Relaxed structures: CaPbTi2O6

In CaPbTi2O6, every Ti atom was replaced by Zr or Hf. Each began in the structure of CaPbTi2O6, and the atoms and the lattice relaxed within its symmetry.

CaPbHf2O6 (P4/mmm), held on the lattice of CaPbTi2O6, relaxed in PBEsol (VASP):
{"group": "P4/mmm", "cell": {"a": 5.494, "c": 3.882}, "sites": [["Ca", "1c", 0.5, 0.5, 0], ["Hf", "2e", 0, 0.5, 0.5], ["O", "2f", 0, 0.5, 0], ["O", "4k", 0.2581, 0.2581, 0.5], ["Pb", "1a", 0, 0, 0]]}
